Relaxed structures: IrF3

Films of IrF3 with (11-20) faces were cut to different thicknesses. Each has the bulk's composition, and bare surfaces. The in-plane lattice was held at the bulk's, and all atoms relaxed.

IrF3 (R-3c), relaxed in HSE06:
{"group": "R-3c", "cell": {"a": 5.016, "c": 13.702}, "sites": [["F", "18e", 0, 0.3437, 0.75], ["Ir", "6b", 0, 0, 0]]}

The (11-20) surface of IrF3 (R-3c), 4.9 Å film, relaxed in HSE06:
16
Lattice="7.3761 0.0578 0 -0.5923 5.3743 0 0 0 17.1226" pbc="T T F"
F 6.634 1.313 6.184
F 3.838 4.148 6.184
F 1.548 2.702 6.504
Ir 3.397 2.691 7.304
Ir 7.075 2.77 7.304
F 5.236 2.731 8.096
F 2.997 0.849 8.218
F 0.099 4.554 8.218
F 0.395 1.867 8.904
F 2.701 3.537 8.904
F 5.532 0.043 9.026
Ir 7.371 0.083 9.818
Ir 3.1 5.378 9.818
F 1.844 0.014 10.619
F 4.134 1.461 10.939
F 6.338 4 10.939

The (11-20) surface of IrF3 (R-3c), 4.9 Å film, relaxed in PBEsol:
16
Lattice="7.3146 -0.0015 0 -0.6304 5.3539 0 0 0 17.1226" pbc="T T F"
F 6.604 1.278 6.115
F 3.738 4.074 6.115
F 1.513 2.677 6.491
Ir -0.316 2.682 7.309
Ir 3.343 2.671 7.309
F 2.96 0.861 8.113
F 5.171 2.676 8.11
F 0.067 4.493 8.113
F 5.486 -0.001 9.013
F 0.382 1.816 9.01
F 2.645 3.538 9.01
Ir -0.001 0.005 9.814
Ir 3.028 5.348 9.814
F 1.829 0 10.632
F 4.053 1.397 11.007
F 6.289 3.955 11.007

The (11-20) surface of IrF3 (R-3c), 4.9 Å film, relaxed in r2SCAN:
16
Lattice="7.3127 -0.0048 0 -0.6326 5.3538 0 0 0 17.1226" pbc="T T F"
F 6.517 1.24 6.214
F 3.82 4.106 6.214
F 1.512 2.676 6.484
Ir 3.349 2.648 7.331
Ir 6.987 2.699 7.331
F 2.923 0.798 8.167
F 5.168 2.673 8.181
F 0.101 4.553 8.167
F 5.484 -0.004 8.941
F 0.417 1.876 8.956
F 2.606 3.475 8.956
Ir 7.304 0.022 9.792
Ir 3.033 5.324 9.792
F 1.828 -0.001 10.639
F 4.136 1.43 10.909
F 6.201 3.917 10.909

The (11-20) surface of IrF3 (R-3c), 7.4 Å film, relaxed in HSE06:
24
Lattice="7.3761 0.0578 0 -0.5923 5.3743 0 0 0 19.5947" pbc="T T F"
F 6.546 1.367 6.055
F 3.926 4.094 6.055
F 1.548 2.702 6.476
Ir 7.078 2.704 7.277
Ir 3.394 2.757 7.277
F 5.236 2.731 8.063
F 2.893 1.028 8.27
F 0.203 4.376 8.27
F 0.327 1.806 8.938
F 2.768 3.598 8.938
F 5.532 0.043 8.995
Ir 0 0 9.797
Ir 3.688 0.029 9.797
F 1.844 0.014 10.6
F 4.015 1.834 10.657
F 6.456 3.627 10.657
F 6.581 1.057 11.325
F 3.891 4.404 11.325
F 1.548 2.702 11.532
Ir -0.294 2.728 12.318
Ir 3.39 2.675 12.318
F 5.236 2.731 13.119
F 2.858 1.338 13.539
F 0.238 4.065 13.539

The (11-20) surface of IrF3 (R-3c), 7.4 Å film, relaxed in PBEsol:
24
Lattice="7.3146 -0.0015 0 -0.6304 5.3539 0 0 0 19.5947" pbc="T T F"
F 6.404 1.886 5.687
F 3.937 3.466 5.687
F 1.513 2.677 6.431
Ir 7.006 2.609 7.275
Ir 3.335 2.743 7.275
F 5.171 2.676 8.081
F 2.811 1.093 8.34
F 0.216 4.26 8.34
F 5.486 -0.001 8.947
F 0.356 1.82 9.022
F 2.671 3.533 9.022
Ir 0 0 9.797
Ir 3.657 -0.001 9.797
F 1.829 0 10.648
F 4.013 1.82 10.573
F 6.329 3.532 10.573
F 6.468 1.093 11.255
F 3.873 4.259 11.255
F 1.513 2.677 11.513
Ir 3.349 2.609 12.32
Ir -0.322 2.744 12.32
F 5.171 2.676 13.164
F 2.747 1.887 13.908
F 0.28 3.466 13.908

The (11-20) surface of IrF3 (R-3c), 7.4 Å film, relaxed in r2SCAN:
24
Lattice="7.3127 -0.0048 0 -0.6326 5.3538 0 0 0 19.5947" pbc="T T F"
F 6.35 1.644 5.839
F 3.986 3.702 5.839
F 1.512 2.676 6.441
Ir 6.994 2.612 7.296
Ir 3.342 2.734 7.296
F 5.168 2.673 8.135
F 2.779 1.055 8.336
F 0.244 4.296 8.336
F 5.484 -0.004 8.93
F 0.349 1.836 9.017
F 2.674 3.516 9.017
Ir 0 0 9.797
Ir 3.656 -0.002 9.797
F 4.006 1.833 10.577
F 6.331 3.513 10.577
F 1.828 -0.001 10.665
F 6.436 1.053 11.258
F 3.901 4.294 11.258
F 1.512 2.676 11.46
Ir 3.338 2.615 12.298
Ir -0.314 2.737 12.298
F 5.168 2.673 13.154
F 2.694 1.647 13.756
F 0.33 3.705 13.756

The (11-20) surface of IrF3 (R-3c), 9.9 Å film, relaxed in HSE06:
32
Lattice="7.3761 0.0578 0 -0.5923 5.3743 0 0 0 22.0668" pbc="T T F"
F 6.582 1.347 6.064
F 3.89 4.114 6.064
F 1.548 2.702 6.459
Ir 3.395 2.738 7.258
Ir 7.077 2.723 7.258
F 5.236 2.731 8.044
F 2.951 0.966 8.217
F 0.145 4.438 8.217
F 0.352 1.86 8.923
F 2.744 3.543 8.923
F 5.532 0.043 8.985
Ir 0.001 0.045 9.775
Ir 3.095 5.358 9.775
F 1.844 0.014 10.569
F 4.084 1.725 10.655
F 6.388 3.736 10.655
F 6.684 1.049 11.412
F 3.787 4.412 11.412
F 1.548 2.702 11.498
Ir -0.296 2.732 12.292
Ir 3.391 2.671 12.292
F 3.04 0.856 13.144
F 5.236 2.731 13.081
F 0.056 4.547 13.144
F 0.441 1.751 13.85
F 2.655 3.653 13.85
F 5.532 0.043 14.023
Ir 3.691 0.051 14.809
Ir 6.781 5.41 14.809
F 1.844 0.014 15.608
F 4.186 1.427 16.003
F 6.286 4.034 16.003

The (11-20) surface of IrF3 (R-3c), 9.9 Å film, relaxed in PBEsol:
32
Lattice="7.3146 -0.0015 0 -0.6304 5.3539 0 0 0 22.0668" pbc="T T F"
F 6.415 1.843 5.715
F 3.927 3.509 5.715
F 1.513 2.677 6.436
Ir -0.31 2.632 7.278
Ir 3.337 2.721 7.278
F 5.171 2.676 8.09
F 2.845 1.022 8.303
F 0.182 4.331 8.303
F 5.486 -0.001 8.961
F 0.352 1.886 9.04
F 2.675 3.468 9.04
Ir 0.003 0.045 9.794
Ir 3.023 5.308 9.794
F 1.829 0 10.631
F 4.082 1.696 10.656
F 6.26 3.655 10.656
F 6.575 0.978 11.411
F 1.513 2.677 11.436
F 3.767 4.373 11.411
Ir 3.339 2.631 12.273
Ir -0.312 2.722 12.273
F 2.99 0.791 13.027
F 0.037 4.563 13.027
F 5.171 2.676 13.105
F 0.497 1.654 13.764
F 2.53 3.699 13.764
F 5.486 -0.001 13.977
Ir 3.652 0.044 14.789
Ir -0.625 5.309 14.789
F 1.829 0 15.631
F 4.242 0.832 16.352
F 6.1 4.52 16.352

The (11-20) surface of IrF3 (R-3c), 9.9 Å film, relaxed in r2SCAN:
32
Lattice="7.3127 -0.0048 0 -0.6326 5.3538 0 0 0 22.0668" pbc="T T F"
F 6.372 1.592 5.879
F 3.965 3.755 5.879
F 1.512 2.676 6.445
Ir 6.992 2.633 7.298
Ir 3.344 2.714 7.298
F 5.168 2.673 8.142
F 2.831 0.979 8.29
F 0.192 4.373 8.29
F 5.484 -0.004 8.948
F 0.361 1.905 9.029
F 2.662 3.446 9.029
Ir 0.004 0.052 9.797
Ir 3.02 5.3 9.797
F 1.828 -0.001 10.649
F 4.088 1.7 10.644
F 6.248 3.647 10.644
F 6.565 0.97 11.423
F 1.512 2.676 11.418
F 3.772 4.377 11.423
Ir 3.336 2.623 12.27
Ir -0.312 2.729 12.27
F 2.979 0.769 13.037
F 0.045 4.582 13.037
F 5.168 2.673 13.119
F 0.509 1.696 13.777
F 2.515 3.656 13.777
F 5.484 -0.004 13.925
Ir 3.661 0.037 14.769
Ir 6.676 5.31 14.769
F 1.828 -0.001 15.622
F 4.281 1.078 16.188
F 6.055 4.269 16.188

The (11-20) surface of IrF3 (R-3c), 12.4 Å film, relaxed in HSE06:
40
Lattice="7.3761 0.0578 0 -0.5923 5.3743 0 0 0 24.5389" pbc="T T F"
F 6.579 1.34 6.055
F 3.892 4.121 6.055
F 1.548 2.702 6.443
Ir 3.394 2.743 7.242
Ir 7.078 2.718 7.242
F 5.236 2.731 8.027
F 2.937 0.972 8.194
F 0.158 4.431 8.194
F 0.34 1.843 8.907
F 2.756 3.56 8.907
F 5.532 0.043 8.966
Ir 0.002 0.024 9.755
Ir 3.094 5.379 9.755
F 1.844 0.014 10.55
F 4.046 1.764 10.629
F 6.426 3.697 10.629
F 6.656 1.003 11.388
F 3.816 4.458 11.388
F 1.548 2.702 11.485
Ir -0.296 2.687 12.269
Ir 3.392 2.716 12.269
F 5.236 2.731 13.054
F 2.968 0.974 13.151
F 0.128 4.429 13.151
F 0.358 1.735 13.91
F 2.738 3.668 13.91
F 5.532 0.043 13.989
Ir 3.69 0.053 14.784
Ir 6.782 5.408 14.784
F 1.844 0.014 15.573
F 4.028 1.872 15.632
F 6.444 3.589 15.632
F 6.625 1.001 16.345
F 3.846 4.46 16.345
F 1.548 2.702 16.512
Ir -0.294 2.715 17.297
Ir 3.39 2.689 17.297
F 5.236 2.731 18.096
F 2.891 1.311 18.484
F 0.204 4.092 18.484

The (11-20) surface of IrF3 (R-3c), 12.4 Å film, relaxed in PBEsol:
40
Lattice="7.3146 -0.0015 0 -0.6304 5.3539 0 0 0 24.5389" pbc="T T F"
F 6.412 1.837 5.713
F 3.93 3.514 5.713
F 1.513 2.677 6.432
Ir -0.309 2.623 7.275
Ir 3.336 2.73 7.275
F 5.171 2.676 8.087
F 2.831 1.035 8.298
F 0.196 4.318 8.298
F 5.486 -0.001 8.957
F 0.339 1.865 9.042
F 2.688 3.488 9.042
Ir 0.005 0.019 9.791
Ir 3.022 5.334 9.791
F 1.829 0 10.634
F 4.05 1.746 10.64
F 6.291 3.606 10.64
F 6.556 0.929 11.409
F 1.513 2.677 11.447
F 3.786 4.423 11.409
Ir -0.315 2.677 12.269
Ir 3.342 2.676 12.269
F 2.899 0.93 13.13
F 5.171 2.676 13.092
F 0.128 4.423 13.13
F 5.486 -0.001 13.905
F 0.393 1.747 13.899
F 2.634 3.607 13.899
Ir 3.662 0.018 14.748
Ir 6.68 5.333 14.748
F 3.996 1.864 15.497
F 6.345 3.488 15.497
F 1.829 0 15.582
F 6.488 1.034 16.241
F 3.854 4.318 16.241
F 1.513 2.677 16.452
Ir 3.348 2.622 17.264
Ir -0.321 2.731 17.264
F 5.171 2.676 18.107
F 2.754 1.838 18.826
F 0.273 3.515 18.826

The (11-20) surface of IrF3 (R-3c), 12.4 Å film, relaxed in r2SCAN:
40
Lattice="7.3127 -0.0048 0 -0.6326 5.3538 0 0 0 24.5389" pbc="T T F"
F 6.367 1.578 5.885
F 3.97 3.768 5.885
F 1.512 2.676 6.444
Ir 6.993 2.626 7.298
Ir 3.343 2.721 7.298
F 5.168 2.673 8.142
F 2.815 0.989 8.285
F 0.209 4.363 8.285
F 5.484 -0.004 8.945
F 0.35 1.884 9.03
F 2.674 3.467 9.03
Ir 0.006 0.026 9.794
Ir 3.018 5.326 9.794
F 4.047 1.749 10.629
F 6.289 3.598 10.629
F 1.828 -0.001 10.652
F 6.536 0.918 11.417
F 1.512 2.676 11.432
F 3.8 4.429 11.417
Ir -0.316 2.677 12.269
Ir 3.34 2.675 12.269
F 2.88 0.92 13.122
F 5.168 2.673 13.107
F 0.144 4.431 13.122
F 5.484 -0.004 13.887
F 0.391 1.751 13.91
F 2.633 3.6 13.91
Ir 3.662 0.023 14.745
Ir 6.674 5.323 14.745
F 4.006 1.882 15.508
F 6.33 3.465 15.508
F 1.828 -0.001 15.594
F 6.471 0.986 16.254
F 3.865 4.36 16.254
F 1.512 2.676 16.397
Ir 3.337 2.628 17.241
Ir -0.313 2.723 17.241
F 5.168 2.673 18.095
F 2.71 1.581 18.654
F 0.313 3.771 18.654
